Relaxed structures: Mg2OsH6

Biaxial strain was applied to Mg2OsH6 in the (111) plane. Positive strain is tensile. Indices refer to the conventional cell of the ordered crystal (Fm-3m). The atoms and the rest of the lattice relaxed, so that the only stress is the imposed one.

Mg2OsH6 (Fm-3m), relaxed in PBEsol (VASP):
{"group": "Fm-3m", "cell": {"a": 6.613}, "sites": [["H", "24e", 0, 0, 0.2563], ["Mg", "8c", 0.25, 0.25, 0.25], ["Os", "4a", 0, 0, 0]]}

Mg2OsH6 (Fm-3m), -1.5% biaxial strain in the (111) plane, relaxed in PBEsol (VASP):
{"group": "R-3m", "cell": {"a": 4.606, "c": 11.551}, "sites": [["H", "18h", 0.0115, 0.5057, 0.2479], ["Mg", "6c", 0, 0, 0.2493], ["Os", "3a", 0, 0, 0]]}

Mg2OsH6 (Fm-3m), +1.5% biaxial strain in the (111) plane, relaxed in PBEsol (VASP):
{"group": "R-3m", "cell": {"a": 4.746, "c": 11.36}, "sites": [["H", "18h", 0.0053, 0.5026, 0.2478], ["Mg", "6c", 0, 0, 0.2507], ["Os", "3a", 0, 0, 0]]}

Mg2OsH6 (Fm-3m), +3% biaxial strain in the (111) plane, relaxed in PBEsol (VASP):
{"group": "R-3m", "cell": {"a": 4.816, "c": 11.269}, "sites": [["H", "18h", 0.002, 0.501, 0.2477], ["Mg", "6c", 0, 0, 0.2512], ["Os", "3a", 0, 0, 0]]}

Mg2OsH6 (Fm-3m), +3% biaxial strain in the (111) plane, other dimensions held, relaxed in PBEsol (VASP):
{"group": "R-3m", "cell": {"a": 4.816, "c": 11.454}, "sites": [["H", "18h", 0.0014, 0.5007, 0.2485], ["Mg", "6c", 0, 0, 0.2505], ["Os", "3a", 0, 0, 0]]}
